Relaxed structures: CSe2

Hydrostatic pressure was applied to CSe2. The atoms and the lattice relaxed at each pressure.

CSe2 (Pa-3), relaxed in vdW-DF2 (VASP):
{"group": "Pa-3", "cell": {"a": 7.356}, "sites": [["C", "4a", 0, 0, 0], ["Se", "8c", 0.1354, 0.1354, 0.1354]]}

CSe2 (Pa-3), at 1.5 GPa, relaxed in r2SCAN+rVV10 (our DFT code):
{"group": "Pa-3", "cell": {"a": 6.776}, "sites": [["C", "4a", 0, 0, 0], ["Se", "8c", 0.144, 0.144, 0.144]]}

CSe2 (Pa-3), at 1.5 GPa, relaxed in rVV10 (our DFT code):
{"group": "Pa-3", "cell": {"a": 6.778}, "sites": [["C", "4a", 0, 0, 0], ["Se", "8c", 0.1458, 0.1458, 0.1458]]}

CSe2 (Pa-3), at 1.5 GPa, relaxed in vdW-DF2 (VASP):
{"group": "Pa-3", "cell": {"a": 7.017}, "sites": [["C", "4a", 0, 0, 0], ["Se", "8c", 0.1417, 0.1417, 0.1417]]}

CSe2 (Pa-3), at 3 GPa, relaxed in r2SCAN+rVV10 (our DFT code):
{"group": "Pa-3", "cell": {"a": 6.613}, "sites": [["C", "4a", 0, 0, 0], ["Se", "8c", 0.1474, 0.1474, 0.1474]]}

CSe2 (Pa-3), at 3 GPa, relaxed in rVV10 (our DFT code):
{"group": "Pa-3", "cell": {"a": 6.628}, "sites": [["C", "4a", 0, 0, 0], ["Se", "8c", 0.149, 0.149, 0.149]]}

CSe2 (Pa-3), at 3 GPa, relaxed in vdW-DF2 (VASP):
{"group": "Pa-3", "cell": {"a": 6.832}, "sites": [["C", "4a", 0, 0, 0], ["Se", "8c", 0.1453, 0.1453, 0.1453]]}

CSe2 (Pa-3), at 6 GPa, relaxed in r2SCAN+rVV10 (our DFT code):
{"group": "Pa-3", "cell": {"a": 6.404}, "sites": [["C", "4a", 0, 0, 0], ["Se", "8c", 0.1519, 0.1519, 0.1519]]}

CSe2 (Pa-3), at 6 GPa, relaxed in rVV10 (our DFT code):
{"group": "Pa-3", "cell": {"a": 6.427}, "sites": [["C", "4a", 0, 0, 0], ["Se", "8c", 0.1533, 0.1533, 0.1533]]}

CSe2 (Pa-3), at 6 GPa, relaxed in vdW-DF2 (VASP):
{"group": "Pa-3", "cell": {"a": 6.598}, "sites": [["C", "4a", 0, 0, 0], ["Se", "8c", 0.1501, 0.1501, 0.1501]]}
